Relaxed structures: Co2PdNi

In Co2PdNi, every Pd atom was replaced by Al or Ru. Each began in the structure of Co2PdNi, and the atoms and the lattice relaxed within its symmetry.

Co2RuNi (P-6m2), spin-polarized, not the ground state, relaxed in PBE (VASP):
{"group": "P-6m2", "cell": {"a": 2.582, "c": 8.151}, "sites": [["Co", "2i", "2/3", "1/3", 0.2453], ["Ni", "1a", 0, 0, 0], ["Ru", "1d", "1/3", "2/3", 0.5]]}
